Relaxed structures: In2AlP2Sb

Films of In2AlP2Sb with (100) faces were cut to different thicknesses. Each has the bulk's composition, and bare surfaces. Indices refer to the conventional cell of the ordered crystal (I4mm). The in-plane lattice was held at the bulk's, and all atoms relaxed.

In2AlP2Sb (I4mm), relaxed in PBE:
{"group": "I4mm", "cell": {"a": 3.708, "c": 20.667}, "sites": [["Al", "2a", 0, 0, 0.5026], ["In", "2a", 0, 0, 0.1422], ["In", "2a", 0, 0, 0.7978], ["P", "2a", 0, 0, 0.0164], ["P", "2a", 0, 0, 0.675], ["Sb", "2a", 0, 0, 0.3659]]}

The (100) surface of In2AlP2Sb (I4mm), 3.7 Å film, relaxed in PBE:
12
Lattice="3.7071 0 0 0 20.6716 0 0 0 14.8538" pbc="T T F"
Sb 1.854 2.762 5.595
P 1.854 16.486 6.124
P 1.854 9.86 6.877
In 0 17.896 6.983
Al 1.854 0.569 7.1
In 0 4.105 7.267
In 1.854 14.441 7.586
Al 0 10.905 7.754
In 1.854 7.56 7.871
P 0 20.196 7.976
P 0 6.15 8.729
Sb 0 13.098 9.259

The (100) surface of In2AlP2Sb (I4mm), 5.6 Å film, relaxed in PBE:
18
Lattice="3.7071 0 0 0 20.6716 0 0 0 16.7077" pbc="T T F"
In 1.854 14.644 5.71
P 1.854 17.424 6.4
In 1.854 7.481 6.543
Sb 1.854 2.163 6.928
Al 1.854 19.693 6.891
P 1.854 10.209 7.233
In 0 4.111 8.354
P 0 6.65 8.354
Al 0 11.371 8.354
Sb 0 14.024 8.354
In 0 17.336 8.354
P 0 20.333 8.354
P 1.854 10.209 9.474
Sb 1.854 2.163 9.78
Al 1.854 19.693 9.817
In 1.854 7.481 10.164
P 1.854 17.424 10.307
In 1.854 14.644 10.998

The (100) surface of In2AlP2Sb (I4mm), 7.4 Å film, relaxed in PBE:
24
Lattice="3.7071 0 0 0 20.6716 0 0 0 18.5615" pbc="T T F"
P 1.854 16.421 5.843
P 1.854 9.946 5.968
Sb 1.854 2.622 6.1
In 1.854 13.831 6.089
Al 0 11.219 6.573
In 0 17.249 7.407
In 0 4.302 7.759
Al 1.854 0.575 7.993
In 1.854 8.36 7.968
P 0 19.827 8.181
Sb 0 13.014 8.673
P 0 6.664 8.755
P 1.854 17 9.807
Sb 1.854 2.678 9.888
P 1.854 9.491 10.38
Al 0 10.911 10.568
In 0 18.696 10.594
In 1.854 14.638 10.803
In 1.854 6.913 11.154
Al 1.854 0.883 11.988
In 0 3.495 12.472
Sb 0 12.958 12.462
P 0 20.282 12.593
P 0 6.085 12.718
